Ag3MnFe2O6 (P-3m1)

The starting structure is that of Cu3Fe2VO6 (P-3m1), with V replaced by Mn, and Cu replaced by Ag.

VASP relaxed the atoms and the lattice in PBE+U, with PBE PAW potentials (O, Mn_pv, Fe_pv, Ag), a 520 eV cutoff, Gaussian smearing of 0.05 eV, U = 3.9 eV on Mn d, U = 5.3 eV on Fe d and 9×9×1 k-points along the computed cell's own vectors. r2SCAN was run once at that geometry, with no U, from the same starting spins. The spins are collinear and spin–orbit coupling is left out, so no moment has an orbital part. An atom's moment is the part within a sphere round it, so the atoms' moments needn't add up to the cell's. In a test, such moments on V to Ni lay typically 0.2 to 0.4 μB from measured ordered moments. In a test, a search of spin orders like the one below ended with antiparallel spins for three in four known antiferromagnets, and with parallel ones for seven in eight ferromagnets.

Computing times, on virtual CPUs of a shared Intel Xeon server
Method | k-points | Work | Runs | Total CPU time
PBE+U (VASP) | 9×9×1 | 1 cell of 24 atoms, relaxed | 9 | 8.3 h
r2SCAN (VASP) | 9×9×1 | 1 cell of 24 atoms, fixed geometry | 1 | 2.4 h
A total includes any relaxation, mostly from another method's geometry, and further runs for band edges, spin states, other properties or references, whose cells and meshes can differ.

A machine-learned potential finds that the relaxed structure, once disturbed, distorts and gains about 8 meV per atom or more. In a metal, r2SCAN tends to overstate moments. The PBE+U formation energy is against the pure elements, each relaxed by the same method but with no U on Mn or Fe. It includes the fitted corrections of Wang et al. (2021) that the Materials Project uses: −0.687 eV for each O, −1.668 eV for each Mn and −2.256 eV for each Fe. In a test on known compounds, such values lay typically 0.05 eV per atom from measured enthalpies, and over 0.18 in one case of ten. It doesn't show whether the crystal is stable against other compounds.

The crystal is trigonal (P-3m1). Its 24-atom cell in extended XYZ format, in Å:
24
Lattice="3.0928 0 0 -1.5464 2.6785 0 0 0 37.4723" pbc="T T T"
O 1.546 0.893 13.518
O 0 1.786 1.021
O 0 0 7.268
O 0 0 11.468
O 1.546 0.893 17.715
O 0 1.786 5.218
O 1.546 0.893 32.254
O 0 1.786 19.757
O 0 0 26.004
O 0 0 30.204
O 1.546 0.893 36.451
O 0 1.786 23.954
Mn 0 0 0
Mn 0 0 18.736
Fe 1.546 0.893 6.243
Fe 0 1.786 12.493
Fe 1.546 0.893 24.979
Fe 0 1.786 31.229
Ag 0 0 9.368
Ag 1.546 0.893 15.62
Ag 0 1.786 3.117
Ag 0 0 28.104
Ag 1.546 0.893 34.356
Ag 0 1.786 21.853

Spin moments in μB, in the same order of atoms:
PBE+U: −0.25 −0.11 0.24 −0.24 0.11 0.25 0.25 0.11 −0.24 0.24 −0.11 −0.25 4.09 −4.09 4.31 −4.31 −4.31 4.31 0.00 −0.03 0.03 0.00 0.03 −0.03
r2SCAN: −0.32 −0.03 0.31 −0.31 0.03 0.32 0.32 0.03 −0.31 0.31 −0.03 −0.32 3.87 −3.87 4.15 −4.15 −4.15 4.15 0.00 −0.04 0.04 0.00 0.04 −0.04

Property | Method and value
Net spin moment of the 24-atom cell | PBE+U gives 0.00 μB, r2SCAN gives 0.00 μB
Formation energy | PBE+U gives −1.286 eV/atom
Volume | PBE+U gives 12.93 Å³ per atom

In PBE+U the state given has antiparallel spins that cancel, and no gap or one of under 0.1 eV. Its spins started with sizes of 5 μB on Mn and 5 μB on Fe. The cell was doubled to hold this order. The crystal was first relaxed from a start with parallel spins, and two other patterns of signs were then tried at that geometry. The lower lay 2 meV per atom of Fe or Mn below the first state, so it was relaxed in its turn and is the one given. The first had parallel spins, with a net moment of 28.00 μB for this cell. So small a difference leaves the true order open. The relaxation kept the symmetry of the atoms and their starting spins. Any distortions of under 0.02 Å were then averaged out.